Relaxed structures: W3Se2Te4

In W3Se2Te4, one Te atom in 16 (site 1 of 2) was replaced by P or Cl. All runs used one cell of 36 atoms, in which the atoms and the lattice relaxed.

P substituting for Te (site 1 of 2) in W3Se2Te4 (P-6m2), 1 in 16, spin-polarized, relaxed in r2SCAN+rVV10:
{"group": "P3m1", "cell": {"a": 6.885, "c": 21.425}, "sites": [["P", "1a", 0, 0, 0.2433], ["Se", "1c", "2/3", "1/3", 0.0771], ["Se", "1c", "2/3", "1/3", 0.9264], ["Se", "3d", 0.1659, 0.3317, 0.0773], ["Se", "3d", 0.1669, 0.3338, 0.9262], ["Te", "1a", 0, 0, 0.4055], ["Te", "1a", 0, 0, 0.5977], ["Te", "1a", 0, 0, 0.7689], ["Te", "3d", 0, 0.5, 0.5973], ["Te", "3d", 0.0008, 0.5004, 0.3978], ["Te", "3d", 0.0028, 0.5014, 0.2287], ["Te", "3d", 0.5001, 0.0001, 0.769], ["W", "1a", 0, 0, 0.0014], ["W", "1c", "2/3", "1/3", 0.3133], ["W", "1c", "2/3", "1/3", 0.6831], ["W", "3d", 0.0003, 0.5002, 0.0019], ["W", "3d", 0.1564, 0.3127, 0.313], ["W", "3d", 0.1669, 0.3337, 0.6832]]}

P substituting for Te (site 1 of 2) in W3Se2Te4 (P-6m2), 1 in 16, spin-polarized, relaxed in rVV10:
{"group": "P3m1", "cell": {"a": 6.999, "c": 21.383}, "sites": [["P", "1a", 0, 0, 0.2452], ["Se", "1c", "2/3", "1/3", 0.0785], ["Se", "1c", "2/3", "1/3", 0.9249], ["Se", "3d", 0.1656, 0.3313, 0.0787], ["Se", "3d", 0.167, 0.334, 0.9246], ["Te", "1a", 0, 0, 0.408], ["Te", "1a", 0, 0, 0.5949], ["Te", "1a", 0, 0, 0.7693], ["Te", "3d", 0.0006, 0.5003, 0.4008], ["Te", "3d", 0.0026, 0.5013, 0.2282], ["Te", "3d", 0.5, 0, 0.5944], ["Te", "3d", 0.5001, 0.0002, 0.7694], ["W", "1a", 0, 0, 0.0012], ["W", "1c", "2/3", "1/3", 0.3145], ["W", "1c", "2/3", "1/3", 0.6819], ["W", "3d", 0.0004, 0.5002, 0.0019], ["W", "3d", 0.1575, 0.3149, 0.314], ["W", "3d", 0.167, 0.3339, 0.682]]}

Cl substituting for Te (site 1 of 2) in W3Se2Te4 (P-6m2), 1 in 16, relaxed in r2SCAN+rVV10:
{"group": "P3m1", "cell": {"a": 6.864, "c": 21.538}, "sites": [["Cl", "1a", 0, 0, 0.2288], ["Se", "1c", "2/3", "1/3", 0.0763], ["Se", "1c", "2/3", "1/3", 0.9257], ["Se", "3d", 0.1664, 0.3329, 0.0761], ["Se", "3d", 0.1667, 0.3335, 0.9256], ["Te", "1a", 0, 0, 0.4145], ["Te", "1a", 0, 0, 0.5987], ["Te", "1a", 0, 0, 0.7689], ["Te", "3d", 0.006, 0.503, 0.2322], ["Te", "3d", 0.0109, 0.5054, 0.3959], ["Te", "3d", 0.5, 0, 0.5978], ["Te", "3d", 0.5001, 0.0003, 0.7691], ["W", "1a", 0, 0, 0.0008], ["W", "1c", "2/3", "1/3", 0.3148], ["W", "1c", "2/3", "1/3", 0.6834], ["W", "3d", 0.1412, 0.2824, 0.3149], ["W", "3d", 0.1671, 0.3342, 0.6835], ["W", "3d", 0.5, 0.0001, 0.0009]]}

Cl substituting for Te (site 1 of 2) in W3Se2Te4 (P-6m2), 1 in 16, relaxed in rVV10:
{"group": "P3m1", "cell": {"a": 6.976, "c": 21.495}, "sites": [["Cl", "1a", 0, 0, 0.2277], ["Se", "1c", "2/3", "1/3", 0.0779], ["Se", "1c", "2/3", "1/3", 0.9243], ["Se", "3d", 0.1664, 0.3328, 0.0778], ["Se", "3d", 0.1668, 0.3335, 0.9242], ["Te", "1a", 0, 0, 0.4177], ["Te", "1a", 0, 0, 0.5961], ["Te", "1a", 0, 0, 0.7693], ["Te", "3d", 0.0057, 0.5029, 0.2316], ["Te", "3d", 0.0104, 0.5052, 0.3986], ["Te", "3d", 0.5, 0.0001, 0.5948], ["Te", "3d", 0.5002, 0.0003, 0.7697], ["W", "1a", 0, 0, 0.0009], ["W", "1c", "2/3", "1/3", 0.3159], ["W", "1c", "2/3", "1/3", 0.6822], ["W", "3d", 0, 0.5, 0.0011], ["W", "3d", 0.141, 0.282, 0.316], ["W", "3d", 0.1674, 0.3349, 0.6824]]}
